Relaxed structures: Pd8AuIn2

Films of Pd8AuIn2 with (001) faces were cut to different thicknesses. Each has the bulk's composition, and bare surfaces. Indices refer to the conventional cell of the ordered crystal (Immm). The in-plane lattice was held at the bulk's, and all atoms relaxed.

Pd8AuIn2 (Immm), relaxed in PBEsol:
{"group": "Immm", "cell": {"a": 4.168, "b": 7.134, "c": 11.993}, "sites": [["Au", "2b", 0, 0.5, 0.5], ["In", "4j", 0, 0.5, 0.1866], ["Pd", "4g", 0, 0.2868, 0], ["Pd", "4i", 0, 0, 0.1545], ["Pd", "8l", 0, 0.2285, 0.3433]]}

The (001) surface of Pd8AuIn2 (Immm), 6.0 Å film, relaxed in r2SCAN:
11
Lattice="7.0917 0 0 0 4.2377 0 0 0 17.5234" pbc="T T F"
In 0 2.119 6.44
Pd 3.546 2.119 6.936
Pd 1.514 0 6.978
Pd 5.578 0 6.978
Au 3.546 0 8.762
Pd 1.473 2.119 8.762
Pd 5.619 2.119 8.762
Pd 1.514 0 10.545
Pd 5.578 0 10.545
Pd 3.546 2.119 10.588
In 0 2.119 11.084

The (001) surface of Pd8AuIn2 (Immm), 6.0 Å film, relaxed in PBEsol:
11
Lattice="7.1028 0 0 0 4.1804 0 0 0 17.5234" pbc="T T F"
In 0 2.09 6.448
Pd 1.538 0 7.001
Pd 5.565 0 7.001
Pd 3.551 2.09 6.952
Au 3.551 0 8.762
Pd 1.482 2.09 8.762
Pd 5.621 2.09 8.762
Pd 1.538 0 10.522
Pd 5.565 0 10.522
Pd 3.551 2.09 10.571
In 0 2.09 11.076

The (001) surface of Pd8AuIn2 (Immm), 18.0 Å film, relaxed in r2SCAN:
33
Lattice="7.0917 0 0 0 4.2377 0 0 0 29.5259" pbc="T T F"
In 0 2.119 6.375
Pd 1.499 0 6.922
Pd 5.593 0 6.922
Pd 3.546 2.119 6.885
Au 3.546 0 8.676
Pd 1.475 2.119 8.71
Pd 5.617 2.119 8.71
Pd 1.602 0 10.585
Pd 5.49 0 10.585
Pd 3.546 2.119 10.569
In 0 2.119 10.997
In 3.546 0 12.471
Pd 0 0 12.901
Pd 1.949 2.119 12.873
Pd 5.143 2.119 12.873
Pd 2.071 0 14.763
Pd 5.021 0 14.763
Au 0 2.119 14.763
Pd 0 0 16.625
Pd 1.949 2.119 16.653
Pd 5.143 2.119 16.653
In 3.546 0 17.055
In 0 2.119 18.528
Pd 1.602 0 18.941
Pd 5.49 0 18.941
Pd 3.546 2.119 18.957
Pd 1.475 2.119 20.816
Pd 5.617 2.119 20.816
Au 3.546 0 20.85
Pd 1.499 0 22.604
Pd 5.593 0 22.604
Pd 3.546 2.119 22.641
In 0 2.119 23.151

The (001) surface of Pd8AuIn2 (Immm), 18.0 Å film, relaxed in PBEsol:
33
Lattice="7.1028 0 0 0 4.1804 0 0 0 29.5259" pbc="T T F"
In 0 2.09 6.457
Pd 1.524 0 7.007
Pd 5.579 0 7.007
Pd 3.551 2.09 6.955
Au 3.551 0 8.744
Pd 1.499 2.09 8.768
Pd 5.603 2.09 8.768
Pd 1.623 0 10.637
Pd 5.48 0 10.637
Pd 3.551 2.09 10.616
In 0 2.09 11.012
In 3.551 0 12.521
Pd 0 0 12.916
Pd 1.934 2.09 12.883
Pd 5.169 2.09 12.883
Pd 2.047 0 14.763
Pd 5.056 0 14.763
Au 0 2.09 14.763
Pd 0 0 16.609
Pd 1.934 2.09 16.643
Pd 5.169 2.09 16.643
In 3.551 0 17.005
In 0 2.09 18.514
Pd 1.623 0 18.889
Pd 5.48 0 18.889
Pd 3.551 2.09 18.91
Au 3.551 0 20.782
Pd 1.499 2.09 20.758
Pd 5.603 2.09 20.758
Pd 1.524 0 22.519
Pd 5.579 0 22.519
Pd 3.551 2.09 22.571
In 0 2.09 23.069
